Relaxed structures: SnGeS2Se2

In a sheet of SnGeS2Se2, every Ge atom was replaced by Si, Ti or Hf. Each began in the structure of SnGeS2Se2, and the atoms and the in-plane lattice relaxed within its symmetry.

A sheet of SnGeS2Se2, relaxed in PBEsol (VASP):
6
Lattice="6.258 0 0 0 3.6058 0 0 0 16.0417" pbc="T T F"
S 5.094 1.803 6.514
S 2.188 0 6.566
Sn 6.257 0 7.927
Ge 3.133 1.803 7.974
Se 4.105 0 9.506
Se 1.126 1.803 9.526

A sheet of SnSiS2Se2, relaxed in PBEsol (VASP):
6
Lattice="6.196 0 0 0 3.5328 0 0 0 15.9551" pbc="T T F"
S 4.957 1.766 6.5
S 2.218 0 6.576
Sn 6.188 0 7.894
Si 3.109 1.766 7.916
Se 4.017 0 9.421
Se 1.197 1.766 9.453

A sheet of SnHfS2Se2, relaxed in PBEsol (VASP):
6
Lattice="6.5029 0 0 0 3.6601 0 0 0 16.1375" pbc="T T F"
S 2.153 0 6.536
S 5.486 1.83 6.608
Hf 3.269 1.83 7.787
Sn 6.441 0 8.178
Se 4.184 0 9.577
Se 1.228 1.83 9.614

A sheet of SnHfS2Se2, held on the lattice of SnGeS2Se2, relaxed in PBEsol (VASP):
6
Lattice="6.254 0 0 0 3.6089 0 0 0 16.0417" pbc="T T F"
S 2.062 0 6.448
S 5.282 1.804 6.512
Hf 3.139 1.804 7.763
Sn 6.219 0 8.106
Se 4.021 0 9.562
Se 1.165 1.804 9.621
